Relaxed structures: CaIrP

In CaIrP, one Ir atom in 8 was replaced by Co or Au. All runs used one cell of 24 atoms, in which the atoms and the lattice relaxed.

CaIrP (P213), relaxed in PBEsol (our DFT code):
{"group": "P2_13", "cell": {"a": 6.15}, "sites": [["Ca", "4a", 0.1098, 0.1098, 0.1098], ["Ir", "4a", 0.0826, 0.5826, 0.9174], ["P", "4a", 0.1711, 0.3289, 0.6711]]}

CaIrP (P213), relaxed in N12 (VASP):
{"group": "P2_13", "cell": {"a": 6.126}, "sites": [["Ca", "4a", 0.1062, 0.8938, 0.3938], ["Ir", "4a", 0.0839, 0.4161, 0.5839], ["P", "4a", 0.1749, 0.6749, 0.8251]]}

CaIrP (P213), relaxed in r2SCAN+rVV10 (our DFT code):
{"group": "P2_13", "cell": {"a": 6.164}, "sites": [["Ca", "4a", 0.1109, 0.1109, 0.1109], ["Ir", "4a", 0.0828, 0.5828, 0.9172], ["P", "4a", 0.1702, 0.3298, 0.6702]]}

CaIrP (P213), relaxed in HSE06 (our DFT code):
{"group": "P2_13", "cell": {"a": 6.179}, "sites": [["Ca", "4a", 0.112, 0.112, 0.112], ["Ir", "4a", 0.0843, 0.5843, 0.9157], ["P", "4a", 0.1676, 0.3324, 0.6676]]}

CaIrP (P213), relaxed in HSE12s (our DFT code):
{"group": "P2_13", "cell": {"a": 6.171}, "sites": [["Ca", "4a", 0.1127, 0.1127, 0.1127], ["Ir", "4a", 0.0849, 0.5849, 0.9151], ["P", "4a", 0.1671, 0.3329, 0.6671]]}

CaIrP (P213), relaxed in LDA (SIESTA):
{"group": "P2_13", "cell": {"a": 6.09}, "sites": [["Ca", "4a", 0.1114, 0.8886, 0.3886], ["Ir", "4a", 0.0806, 0.4194, 0.5806], ["P", "4a", 0.1718, 0.6718, 0.8282]]}

Co substituting for Ir in CaIrP (P213), 1 in 8, relaxed in r2SCAN (our DFT code):
{"group": "R3", "cell": {"a": 8.691, "c": 21.364}, "sites": [["Ca", "3a", 0, 0, 0.4439], ["Ca", "3a", 0, 0, 0.9451], ["Ca", "9b", 0.0902, 0.4092, 0.3519], ["Ca", "9b", 0.0933, 0.408, 0.8524], ["Co", "3a", 0, 0, 0.7925], ["Ir", "3a", 0, 0, 0.2925], ["Ir", "9b", 0.05, 0.7724, 0.0702], ["Ir", "9b", 0.0525, 0.6081, 0.2346], ["P", "3a", 0, 0, 0.0857], ["P", "3a", 0, 0, 0.5834], ["P", "9b", 0.1099, 0.7239, 0.9722], ["P", "9b", 0.1254, 0.7239, 0.471]]}

Co substituting for Ir in CaIrP (P213), 1 in 8, relaxed in PBEsol (our DFT code):
{"group": "R3", "cell": {"a": 8.646, "c": 21.241}, "sites": [["Ca", "3a", 0, 0, 0.4445], ["Ca", "3a", 0, 0, 0.9455], ["Ca", "9b", 0.0908, 0.4085, 0.3517], ["Ca", "9b", 0.094, 0.4071, 0.8522], ["Co", "3a", 0, 0, 0.7919], ["Ir", "3a", 0, 0, 0.2922], ["Ir", "9b", 0.0511, 0.7729, 0.0704], ["Ir", "9b", 0.0522, 0.6074, 0.2346], ["P", "3a", 0, 0, 0.0865], ["P", "3a", 0, 0, 0.5843], ["P", "9b", 0.111, 0.7261, 0.972], ["P", "9b", 0.1267, 0.726, 0.4707]]}

Co substituting for Ir in CaIrP (P213), 1 in 8, relaxed in N12 (VASP):
{"group": "R3", "cell": {"a": 8.613, "c": 21.159}, "sites": [["Ca", "3a", 0, 0, 0.4464], ["Ca", "3a", 0, 0, 0.9471], ["Ca", "9b", 0.0941, 0.4069, 0.3512], ["Ca", "9b", 0.0961, 0.4043, 0.8516], ["Co", "3a", 0, 0, 0.7924], ["Ir", "3a", 0, 0, 0.2929], ["Ir", "9b", 0.0502, 0.7727, 0.0702], ["Ir", "9b", 0.0534, 0.6099, 0.2344], ["P", "3a", 0, 0, 0.0881], ["P", "3a", 0, 0, 0.5862], ["P", "9b", 0.1137, 0.7313, 0.9714], ["P", "9b", 0.1284, 0.7308, 0.4702]]}

Co substituting for Ir in CaIrP (P213), 1 in 8, relaxed in r2SCAN+rVV10 (our DFT code):
{"group": "R3", "cell": {"a": 8.665, "c": 21.294}, "sites": [["Ca", "3a", 0, 0, 0.444], ["Ca", "3a", 0, 0, 0.9451], ["Ca", "9b", 0.0903, 0.4093, 0.3519], ["Ca", "9b", 0.0934, 0.4079, 0.8524], ["Co", "3a", 0, 0, 0.7921], ["Ir", "3a", 0, 0, 0.2923], ["Ir", "9b", 0.0508, 0.7728, 0.0703], ["Ir", "9b", 0.0522, 0.6075, 0.2346], ["P", "3a", 0, 0, 0.0861], ["P", "3a", 0, 0, 0.5838], ["P", "9b", 0.1104, 0.7249, 0.9721], ["P", "9b", 0.126, 0.7248, 0.4709]]}

Co substituting for Ir in CaIrP (P213), 1 in 8, relaxed in HSE06 (our DFT code):
{"group": "R3", "cell": {"a": 8.688, "c": 21.331}, "sites": [["Ca", "3a", 0, 0, 0.4434], ["Ca", "3a", 0, 0, 0.9441], ["Ca", "9b", 0.0894, 0.4098, 0.3521], ["Ca", "9b", 0.0926, 0.4088, 0.8526], ["Co", "3a", 0, 0, 0.7929], ["Ir", "3a", 0, 0, 0.2931], ["Ir", "9b", 0.0486, 0.7718, 0.0701], ["Ir", "9b", 0.0532, 0.6094, 0.2345], ["P", "3a", 0, 0, 0.0847], ["P", "3a", 0, 0, 0.5824], ["P", "9b", 0.1086, 0.7213, 0.9725], ["P", "9b", 0.1247, 0.7213, 0.4714]]}

Co substituting for Ir in CaIrP (P213), 1 in 8, relaxed in HSE12s (our DFT code):
{"group": "R3", "cell": {"a": 8.677, "c": 21.297}, "sites": [["Ca", "3a", 0, 0, 0.4431], ["Ca", "3a", 0, 0, 0.9436], ["Ca", "9b", 0.0885, 0.4097, 0.3521], ["Ca", "9b", 0.0923, 0.4095, 0.8528], ["Co", "3a", 0, 0, 0.7931], ["Ir", "3a", 0, 0, 0.2934], ["Ir", "9b", 0.0477, 0.7713, 0.07], ["Ir", "9b", 0.0536, 0.61, 0.2345], ["P", "3a", 0, 0, 0.0844], ["P", "3a", 0, 0, 0.5822], ["P", "9b", 0.1081, 0.7205, 0.9726], ["P", "9b", 0.1246, 0.7206, 0.4715]]}

Co substituting for Ir in CaIrP (P213), 1 in 8, relaxed in LDA (SIESTA):
{"group": "R3", "cell": {"a": 8.563, "c": 21.022}, "sites": [["Ca", "3a", 0, 0, 0.4438], ["Ca", "3a", 0, 0, 0.9449], ["Ca", "9b", 0.0901, 0.4096, 0.3519], ["Ca", "9b", 0.0931, 0.4082, 0.8525], ["Co", "3a", 0, 0, 0.7907], ["Ir", "3a", 0, 0, 0.2913], ["Ir", "9b", 0.051, 0.6052, 0.2348], ["Ir", "9b", 0.0537, 0.6129, 0.7376], ["P", "3a", 0, 0, 0.0869], ["P", "3a", 0, 0, 0.5846], ["P", "9b", 0.1114, 0.7269, 0.9719], ["P", "9b", 0.1277, 0.7265, 0.4706]]}

Au substituting for Ir in CaIrP (P213), 1 in 8, relaxed in r2SCAN (our DFT code):
{"group": "R3", "cell": {"a": 8.768, "c": 21.536}, "sites": [["Au", "3a", 0, 0, 0.7915], ["Ca", "3a", 0, 0, 0.447], ["Ca", "3a", 0, 0, 0.9486], ["Ca", "9b", 0.0902, 0.3962, 0.3506], ["Ca", "9b", 0.0968, 0.4062, 0.8503], ["Ir", "3a", 0, 0, 0.2898], ["Ir", "9b", 0.0553, 0.6082, 0.2377], ["Ir", "9b", 0.0557, 0.6093, 0.735], ["P", "3a", 0, 0, 0.0841], ["P", "3a", 0, 0, 0.5891], ["P", "9b", 0.1034, 0.7356, 0.472], ["P", "9b", 0.1145, 0.7277, 0.971]]}

Au substituting for Ir in CaIrP (P213), 1 in 8, relaxed in PBEsol (our DFT code):
{"group": "R3", "cell": {"a": 8.717, "c": 21.413}, "sites": [["Au", "3a", 0, 0, 0.7915], ["Ca", "3a", 0, 0, 0.4474], ["Ca", "3a", 0, 0, 0.9492], ["Ca", "9b", 0.0912, 0.3958, 0.3504], ["Ca", "9b", 0.0975, 0.4054, 0.8501], ["Ir", "3a", 0, 0, 0.2895], ["Ir", "9b", 0.0545, 0.6068, 0.2378], ["Ir", "9b", 0.0552, 0.6086, 0.7352], ["P", "3a", 0, 0, 0.0852], ["P", "3a", 0, 0, 0.5895], ["P", "9b", 0.1056, 0.7379, 0.4717], ["P", "9b", 0.1155, 0.7299, 0.9708]]}

Au substituting for Ir in CaIrP (P213), 1 in 8, relaxed in N12 (VASP):
{"group": "R3", "cell": {"a": 8.689, "c": 21.323}, "sites": [["Au", "3a", 0, 0, 0.7929], ["Ca", "3a", 0, 0, 0.4488], ["Ca", "3a", 0, 0, 0.9511], ["Ca", "9b", 0.0932, 0.3931, 0.3497], ["Ca", "9b", 0.0997, 0.4031, 0.8495], ["Ir", "3a", 0, 0, 0.29], ["Ir", "9b", 0.0556, 0.6086, 0.2376], ["Ir", "9b", 0.0562, 0.7791, 0.0683], ["P", "3a", 0, 0, 0.0869], ["P", "3a", 0, 0, 0.5915], ["P", "9b", 0.108, 0.7428, 0.471], ["P", "9b", 0.1178, 0.7344, 0.9701]]}

Au substituting for Ir in CaIrP (P213), 1 in 8, relaxed in r2SCAN+rVV10 (our DFT code):
{"group": "R3", "cell": {"a": 8.739, "c": 21.464}, "sites": [["Au", "3a", 0, 0, 0.7912], ["Ca", "3a", 0, 0, 0.4469], ["Ca", "3a", 0, 0, 0.9485], ["Ca", "9b", 0.0904, 0.3966, 0.3507], ["Ca", "9b", 0.0968, 0.4061, 0.8503], ["Ir", "3a", 0, 0, 0.2896], ["Ir", "9b", 0.0548, 0.6074, 0.2378], ["Ir", "9b", 0.0554, 0.6088, 0.7351], ["P", "3a", 0, 0, 0.0845], ["P", "3a", 0, 0, 0.5894], ["P", "9b", 0.1044, 0.7367, 0.4719], ["P", "9b", 0.1149, 0.7286, 0.9709]]}

Au substituting for Ir in CaIrP (P213), 1 in 8, relaxed in HSE06 (our DFT code):
{"group": "R3", "cell": {"a": 8.763, "c": 21.534}, "sites": [["Au", "3a", 0, 0, 0.7922], ["Ca", "3a", 0, 0, 0.4466], ["Ca", "3a", 0, 0, 0.9482], ["Ca", "9b", 0.0888, 0.3962, 0.3506], ["Ca", "9b", 0.0965, 0.4071, 0.8504], ["Ir", "3a", 0, 0, 0.2903], ["Ir", "9b", 0.056, 0.7789, 0.0682], ["Ir", "9b", 0.0561, 0.6097, 0.2376], ["P", "3a", 0, 0, 0.0829], ["P", "3a", 0, 0, 0.5885], ["P", "9b", 0.1021, 0.734, 0.4723], ["P", "9b", 0.1134, 0.7254, 0.9713]]}

Au substituting for Ir in CaIrP (P213), 1 in 8, relaxed in HSE12s (our DFT code):
{"group": "R3", "cell": {"a": 8.753, "c": 21.514}, "sites": [["Au", "3a", 0, 0, 0.7924], ["Ca", "3a", 0, 0, 0.4462], ["Ca", "3a", 0, 0, 0.9478], ["Ca", "9b", 0.0884, 0.3966, 0.3507], ["Ca", "9b", 0.096, 0.4075, 0.8505], ["Ir", "3a", 0, 0, 0.2907], ["Ir", "9b", 0.0552, 0.7786, 0.068], ["Ir", "9b", 0.0559, 0.7792, 0.5709], ["P", "3a", 0, 0, 0.0827], ["P", "3a", 0, 0, 0.5884], ["P", "9b", 0.1013, 0.7335, 0.4724], ["P", "9b", 0.1131, 0.7249, 0.9714]]}

Au substituting for Ir in CaIrP (P213), 1 in 8, relaxed in LDA (SIESTA):
{"group": "R3", "cell": {"a": 8.632, "c": 21.197}, "sites": [["Au", "3a", 0, 0, 0.7904], ["Ca", "3a", 0, 0, 0.446], ["Ca", "3a", 0, 0, 0.9483], ["Ca", "9b", 0.0898, 0.3975, 0.3509], ["Ca", "9b", 0.0961, 0.4067, 0.8505], ["Ir", "3a", 0, 0, 0.2887], ["Ir", "9b", 0.0533, 0.6042, 0.238], ["Ir", "9b", 0.0544, 0.6069, 0.7354], ["P", "3a", 0, 0, 0.0856], ["P", "3a", 0, 0, 0.5899], ["P", "9b", 0.1065, 0.7391, 0.4715], ["P", "9b", 0.1157, 0.7303, 0.9706]]}
